Relaxed structures: WPd6In

In WPd6In, a fraction x of the In atoms was replaced by Ga. Every composition used one cell of 16 atoms with 2 of these sites, and the atoms and the lattice relaxed.

WPd6In (P4/mmm), relaxed in r2SCAN (VASP):
{"group": "P4/mmm", "cell": {"a": 3.94, "c": 7.973}, "sites": [["In", "1b", 0, 0, 0.5], ["Pd", "1c", 0.5, 0.5, 0], ["Pd", "1d", 0.5, 0.5, 0.5], ["Pd", "4i", 0, 0.5, 0.2358], ["W", "1a", 0, 0, 0]]}

WPd6In (P4/mmm), relaxed in PBEsol (VASP):
{"group": "P4/mmm", "cell": {"a": 3.912, "c": 7.897}, "sites": [["In", "1b", 0, 0, 0.5], ["Pd", "1c", 0.5, 0.5, 0], ["Pd", "1d", 0.5, 0.5, 0.5], ["Pd", "4i", 0, 0.5, 0.2363], ["W", "1a", 0, 0, 0]]}

WPd6In (P4/mmm), relaxed in r2SCAN-L (VASP):
{"group": "P4/mmm", "cell": {"a": 3.962, "c": 8.018}, "sites": [["In", "1b", 0, 0, 0.5], ["Pd", "1c", 0.5, 0.5, 0], ["Pd", "1d", 0.5, 0.5, 0.5], ["Pd", "4i", 0, 0.5, 0.2358], ["W", "1a", 0, 0, 0]]}

W2Pd12InGa (I4/mmm), relaxed in PBEsol (VASP):
{"group": "I4/mmm", "cell": {"a": 5.5, "c": 15.663}, "sites": [["Ga", "2a", 0, 0, 0], ["In", "2b", 0, 0, 0.5], ["Pd", "4c", 0, 0.5, 0], ["Pd", "4d", 0, 0.5, 0.25], ["Pd", "16m", 0.2476, 0.2476, 0.1299], ["W", "4e", 0, 0, 0.2516]]}

W2Pd12InGa (I4/mmm), relaxed in r2SCAN-L (VASP):
{"group": "I4/mmm", "cell": {"a": 5.569, "c": 15.901}, "sites": [["Ga", "2a", 0, 0, 0], ["In", "2b", 0, 0, 0.5], ["Pd", "4c", 0, 0.5, 0], ["Pd", "4d", 0, 0.5, 0.25], ["Pd", "16m", 0.2476, 0.2476, 0.13], ["W", "4e", 0, 0, 0.2519]]}

WPd6Ga (P4/mmm), relaxed in PBEsol (VASP):
{"group": "P4/mmm", "cell": {"a": 3.863, "c": 7.771}, "sites": [["Ga", "1b", 0, 0, 0.5], ["Pd", "1c", 0.5, 0.5, 0], ["Pd", "1d", 0.5, 0.5, 0.5], ["Pd", "4i", 0, 0.5, 0.2445], ["W", "1a", 0, 0, 0]]}

WPd6Ga (P4/mmm), relaxed in r2SCAN-L (VASP):
{"group": "P4/mmm", "cell": {"a": 3.91, "c": 7.884}, "sites": [["Ga", "1b", 0, 0, 0.5], ["Pd", "1c", 0.5, 0.5, 0], ["Pd", "1d", 0.5, 0.5, 0.5], ["Pd", "4i", 0, 0.5, 0.2444], ["W", "1a", 0, 0, 0]]}
